Relaxed structures: YWC2

In YWC2, one C atom in 16 (next to 2 W) was replaced by B, Si or S. All runs used one cell of 32 atoms, in which the atoms and the lattice relaxed.

YWC2 (Pnma), relaxed in r2SCAN:
{"group": "Pnma", "cell": {"a": 5.719, "b": 3.38, "c": 10.776}, "sites": [["C", "4c", 0.159, 0.25, 0.7528], ["C", "4c", 0.2206, 0.25, 0.4826], ["W", "4c", 0.0973, 0.75, 0.3888], ["Y", "4c", 0.0866, 0.25, 0.1373]]}

YWC2 (Pnma), relaxed in PBEsol:
{"group": "Pnma", "cell": {"a": 5.676, "b": 3.349, "c": 10.698}, "sites": [["C", "4c", 0.1607, 0.25, 0.7524], ["C", "4c", 0.2233, 0.25, 0.4847], ["W", "4c", 0.0956, 0.75, 0.3902], ["Y", "4c", 0.0854, 0.25, 0.1372]]}

YWC2 (Pnma), relaxed in HSE06:
{"group": "Pnma", "cell": {"a": 5.702, "b": 3.357, "c": 10.735}, "sites": [["C", "4c", 0.161, 0.25, 0.7531], ["C", "4c", 0.2215, 0.25, 0.4834], ["W", "4c", 0.097, 0.75, 0.3888], ["Y", "4c", 0.0855, 0.25, 0.137]]}

YWC2 (Pnma), relaxed in HSEsol:
{"group": "Pnma", "cell": {"a": 5.671, "b": 3.335, "c": 10.675}, "sites": [["C", "4c", 0.1615, 0.75, 0.753], ["C", "4c", 0.2223, 0.75, 0.484], ["W", "4c", 0.0964, 0.25, 0.3892], ["Y", "4c", 0.0853, 0.75, 0.137]]}

B substituting for C (next to 2 W) in YWC2 (Pnma), 1 in 16, relaxed in r2SCAN:
32
Lattice="-5.7162 3.3973 -0.0053 5.7162 3.3973 0.0053 -0.0099 -3.3973 -10.7985" pbc="T T T"
C -4.133 -0.878 -10.636
C 1.583 -0.821 -10.63
W -3.457 0.849 -9.668
W 2.283 0.849 -9.593
Y -0.485 -0.872 -9.326
Y -0.485 2.571 -9.326
C -4.792 0.849 -8.131
B -1.97 0.849 -8.112
C 0.877 0.849 -8.126
C 3.762 0.849 -8.057
Y 2.348 2.522 -6.863
Y -3.368 2.573 -6.869
W -0.561 4.247 -6.597
W -0.522 0.849 -6.539
C -1.259 -0.862 -5.586
C -1.259 2.561 -5.586
C 1.274 0.849 -5.198
C 1.253 4.247 -5.189
W 0.556 -0.854 -4.191
W 0.556 2.553 -4.191
Y -2.369 0.849 -3.919
Y 3.357 0.849 -3.901
C -3.766 2.542 -2.73
C -0.912 2.544 -2.669
C 1.95 2.553 -2.725
C 4.805 2.552 -2.664
Y 0.487 0.849 -1.495
Y 0.484 4.247 -1.483
W -2.309 2.539 -1.201
W 3.407 2.557 -1.196
C -1.611 4.247 -0.187
C 4.116 4.247 -0.191

B substituting for C (next to 2 W) in YWC2 (Pnma), 1 in 16, relaxed in PBEsol:
32
Lattice="-5.6648 3.3687 -0.0057 5.6648 3.3687 0.0057 -0.0108 -3.3687 -10.723" pbc="T T T"
C -4.114 -0.87 -10.585
C 1.551 -0.815 -10.579
W -3.419 0.842 -9.62
W 2.275 0.842 -9.543
Y -0.476 -0.867 -9.265
Y -0.476 2.552 -9.265
C -4.737 0.842 -8.067
B -1.946 0.842 -8.06
C 0.865 0.842 -8.064
C 3.733 0.842 -8.008
Y 2.331 2.498 -6.813
Y -3.334 2.555 -6.819
W -0.499 0.842 -6.471
W -0.542 4.211 -6.537
C -1.263 -0.853 -5.527
C -1.263 2.537 -5.527
C 1.282 0.842 -5.183
C 1.258 4.211 -5.177
W 0.539 -0.849 -4.176
W 0.539 2.533 -4.176
Y -2.354 0.842 -3.893
Y 3.32 0.842 -3.874
C -3.74 2.52 -2.706
C -0.912 2.524 -2.657
C 1.925 2.533 -2.7
C 4.753 2.529 -2.651
Y 0.477 0.842 -1.484
Y 0.472 4.211 -1.471
W -2.299 2.518 -1.177
W 3.366 2.535 -1.171
C -1.577 4.211 -0.158
C 4.096 4.211 -0.166

B substituting for C (next to 2 W) in YWC2 (Pnma), 1 in 16, relaxed in HSE06:
32
Lattice="-5.7033 3.3706 -0.0042 5.7033 3.3706 0.0042 -0.0079 -3.3706 -10.7608" pbc="T T T"
C -4.127 -0.871 -10.611
C 1.576 -0.814 -10.606
W -3.448 0.843 -9.631
W 2.278 0.843 -9.558
Y -0.474 -0.865 -9.296
Y -0.474 2.55 -9.296
C -4.764 0.843 -8.109
B -1.95 0.843 -8.08
C 0.892 0.843 -8.104
C 3.77 0.843 -8.023
Y 2.351 2.503 -6.836
Y -3.352 2.553 -6.84
W -0.559 4.213 -6.574
W -0.516 0.843 -6.513
C -1.262 -0.857 -5.555
C -1.262 2.542 -5.555
C 1.279 0.843 -5.191
C 1.258 4.213 -5.182
W 0.555 -0.848 -4.177
W 0.555 2.534 -4.177
Y -2.371 0.843 -3.908
Y 3.344 0.843 -3.892
C -3.773 2.522 -2.725
C -0.925 2.524 -2.655
C 1.931 2.534 -2.721
C 4.778 2.532 -2.65
Y 0.479 0.843 -1.487
Y 0.477 4.213 -1.475
W -2.303 2.519 -1.198
W 3.4 2.537 -1.194
C -1.6 4.213 -0.172
C 4.112 4.213 -0.181

Si substituting for C (next to 2 W) in YWC2 (Pnma), 1 in 16, relaxed in r2SCAN:
32
Lattice="-5.75 3.4174 -0.0153 5.75 3.4174 0.0153 -0.029 -3.4174 -10.8909" pbc="T T T"
C 1.56 -0.784 -10.754
C 1.56 2.492 -10.754
W -3.572 0.854 -9.918
W 2.272 0.854 -9.666
Y -0.465 -0.937 -9.455
Y -0.465 2.645 -9.455
C -4.803 0.854 -8.217
Si -2.015 0.854 -8.213
C 0.863 0.854 -8.183
C 3.782 0.854 -8.103
Y 2.308 -0.769 -6.857
Y 2.308 2.477 -6.857
W -0.554 4.272 -6.658
W -0.428 0.854 -6.457
C -1.252 -0.88 -5.616
C -1.252 2.589 -5.616
C 1.297 0.854 -5.206
C 1.261 4.272 -5.219
W 0.552 -0.892 -4.194
W 0.552 2.601 -4.194
Y -2.389 0.854 -3.953
Y 3.37 0.854 -3.918
C -3.798 2.546 -2.755
C -0.93 2.564 -2.693
C 1.952 2.58 -2.74
C 4.82 2.562 -2.678
Y 0.466 0.854 -1.542
Y 0.469 4.272 -1.487
W -2.333 2.545 -1.238
W 3.417 2.581 -1.223
C -1.648 4.272 -0.207
C 4.13 4.272 -0.197

Si substituting for C (next to 2 W) in YWC2 (Pnma), 1 in 16, relaxed in PBEsol:
32
Lattice="-5.6985 3.3857 -0.0147 5.6985 3.3857 0.0147 -0.0276 -3.3857 -10.819" pbc="T T T"
C 1.531 -0.776 -10.71
C 1.531 2.469 -10.71
W -3.539 0.846 -9.869
W 2.267 0.846 -9.619
Y -0.455 -0.93 -9.397
Y -0.455 2.623 -9.397
C -4.734 0.846 -8.154
Si -1.994 0.846 -8.161
C 0.844 0.846 -8.129
C 3.755 0.846 -8.06
Y 2.291 -0.755 -6.807
Y 2.291 2.448 -6.807
W -0.533 4.232 -6.6
W -0.416 0.846 -6.403
C -1.259 -0.871 -5.561
C -1.259 2.564 -5.561
C 1.303 0.846 -5.177
C 1.267 4.232 -5.212
W 0.537 -0.885 -4.179
W 0.537 2.578 -4.179
Y -2.37 0.846 -3.928
Y 3.337 0.846 -3.89
C -3.77 2.52 -2.731
C -0.929 2.543 -2.681
C 4.769 2.536 -2.667
C 1.929 2.558 -2.716
Y 0.461 0.846 -1.531
Y 0.457 4.232 -1.478
W -2.319 2.521 -1.213
W 3.379 2.558 -1.199
C -1.613 4.232 -0.174
C 4.11 4.232 -0.176

Si substituting for C (next to 2 W) in YWC2 (Pnma), 1 in 16, relaxed in HSE06:
32
Lattice="-5.7345 3.3924 -0.013 5.7345 3.3924 0.013 -0.0246 -3.3924 -10.8465" pbc="T T T"
C 1.555 -0.779 -10.722
C 1.555 2.475 -10.722
W -3.556 0.848 -9.874
W 2.27 0.848 -9.626
Y -0.452 -0.93 -9.421
Y -0.452 2.626 -9.421
C -4.772 0.848 -8.187
Si -1.999 0.848 -8.18
C 0.875 0.848 -8.156
C 3.787 0.848 -8.068
Y 2.307 -0.762 -6.826
Y 2.307 2.458 -6.826
W -0.548 4.24 -6.631
W -0.423 0.848 -6.429
C -1.254 -0.874 -5.584
C -1.254 2.57 -5.584
C 1.301 0.848 -5.194
C 1.268 4.24 -5.211
W 0.551 -0.887 -4.178
W 0.551 2.584 -4.178
Y -2.388 0.848 -3.94
Y 3.358 0.848 -3.909
C -3.8 2.527 -2.744
C -0.94 2.546 -2.678
C 4.794 2.542 -2.665
C 1.934 2.562 -2.731
Y 0.459 0.848 -1.533
Y 0.463 4.24 -1.477
W -2.325 2.527 -1.233
W 3.409 2.562 -1.22
C -1.635 4.24 -0.183
C 4.126 4.24 -0.188

S substituting for C (next to 2 W) in YWC2 (Pnma), 1 in 16, relaxed in r2SCAN:
32
Lattice="-5.7885 3.3834 -0.0478 5.7885 3.3834 0.0478 -0.09 -3.3834 -10.8871" pbc="T T T"
C 1.462 -0.826 -10.737
C 1.462 2.518 -10.737
W -3.678 0.846 -9.864
W 2.228 0.846 -9.672
Y -0.584 -0.891 -9.452
Y -0.584 2.582 -9.452
C -4.957 0.846 -8.273
S -2.026 0.846 -8.185
C 0.867 0.846 -8.143
C 3.74 0.846 -8.081
Y 2.303 2.5 -6.878
Y -3.486 2.576 -6.926
W -0.61 4.229 -6.684
W -0.338 0.846 -6.404
C -1.253 -0.835 -5.644
C -1.253 2.526 -5.644
C 1.285 4.229 -5.263
C 1.31 0.846 -5.187
W 0.548 -0.904 -4.171
W 0.548 2.596 -4.171
Y -2.413 0.846 -3.966
Y 3.383 0.846 -3.911
C -3.838 2.52 -2.777
C -0.958 2.547 -2.696
C 1.951 2.556 -2.729
C 4.83 2.528 -2.648
Y 0.442 0.846 -1.538
Y 0.459 4.229 -1.468
W -2.366 2.534 -1.257
W 3.422 2.541 -1.209
C -1.686 4.229 -0.224
C 4.14 4.229 -0.153

S substituting for C (next to 2 W) in YWC2 (Pnma), 1 in 16, relaxed in PBEsol:
32
Lattice="-5.7425 3.3516 -0.0406 5.7425 3.3516 0.0406 -0.0763 -3.3516 -10.8059" pbc="T T T"
C -4.285 -0.859 -10.722
C 1.458 -0.817 -10.681
W -3.624 0.838 -9.785
W 2.235 0.838 -9.61
Y -0.557 -0.88 -9.383
Y -0.557 2.556 -9.383
C -4.894 0.838 -8.199
S -1.987 0.838 -8.12
C 0.876 0.838 -8.089
C 3.729 0.838 -8.037
Y -3.443 2.552 -6.866
Y 2.299 2.475 -6.825
W -0.585 4.189 -6.613
W -0.343 0.838 -6.366
C -1.262 -0.829 -5.578
C -1.262 2.504 -5.578
C 1.316 0.838 -5.161
C 1.282 4.189 -5.246
W 0.534 -0.89 -4.157
W 0.534 2.565 -4.157
Y -2.397 0.838 -3.937
Y 3.352 0.838 -3.885
C -3.812 2.498 -2.745
C -0.955 2.524 -2.683
C 1.93 2.529 -2.705
C 4.788 2.503 -2.642
Y 0.443 0.838 -1.52
Y 0.454 4.189 -1.458
W -2.352 2.507 -1.229
W 3.39 2.521 -1.189
C -1.654 4.19 -0.204
C 4.127 4.189 -0.143

S substituting for C (next to 2 W) in YWC2 (Pnma), 1 in 16, relaxed in HSE06:
32
Lattice="-5.7701 3.361 -0.0482 5.7701 3.361 0.0482 -0.0907 -3.361 -10.847" pbc="T T T"
C -4.319 -0.857 -10.754
C 1.451 -0.824 -10.706
W -3.66 0.84 -9.828
W 2.22 0.84 -9.639
Y -0.581 -0.885 -9.421
Y -0.581 2.565 -9.421
C -4.931 0.84 -8.244
S -2.009 0.84 -8.152
C 0.872 0.84 -8.117
C 3.738 0.84 -8.047
Y 2.3 2.483 -6.852
Y -3.47 2.558 -6.901
W -0.603 4.201 -6.661
W -0.334 0.84 -6.377
C -1.252 -0.826 -5.617
C -1.252 2.506 -5.617
C 1.286 4.201 -5.255
C 1.312 0.84 -5.176
W 0.546 -0.9 -4.155
W 0.546 2.58 -4.155
Y -2.413 0.84 -3.955
Y 3.368 0.84 -3.901
C -3.838 2.503 -2.768
C -0.968 2.531 -2.683
C 1.932 2.539 -2.72
C 4.802 2.51 -2.635
Y 0.434 0.84 -1.53
Y 0.449 4.201 -1.458
W -2.36 2.518 -1.253
W 3.41 2.524 -1.205
C -1.676 4.201 -0.21
C 4.13 4.201 -0.141

S substituting for C (next to 2 W) in YWC2 (Pnma), 1 in 16, relaxed in HSEsol:
32
Lattice="-5.737 3.3388 -0.0448 5.737 3.3388 0.0448 -0.0843 -3.3388 -10.7854" pbc="T T T"
C -4.289 -0.851 -10.697
C 1.448 -0.819 -10.652
W -3.628 0.835 -9.767
W 2.217 0.835 -9.587
Y -0.57 -0.878 -9.368
Y -0.57 2.548 -9.368
C -4.893 0.835 -8.192
S -1.989 0.835 -8.102
C 0.872 0.835 -8.074
C 3.723 0.835 -8.007
Y -3.445 2.542 -6.859
Y 2.292 2.466 -6.814
W -0.592 4.174 -6.616
W -0.336 0.835 -6.345
C -1.251 -0.822 -5.577
C -1.251 2.491 -5.577
C 1.309 0.835 -5.151
C 1.281 4.174 -5.231
W 0.539 -0.891 -4.137
W 0.539 2.561 -4.137
Y -2.399 0.835 -3.932
Y 3.35 0.835 -3.88
C -3.816 2.487 -2.749
C -0.962 2.515 -2.67
C 1.921 2.521 -2.704
C 4.775 2.493 -2.625
Y 0.435 0.835 -1.519
Y 0.447 4.174 -1.452
W -2.348 2.501 -1.24
W 3.389 2.507 -1.195
C -1.659 4.174 -0.203
C 4.112 4.174 -0.14
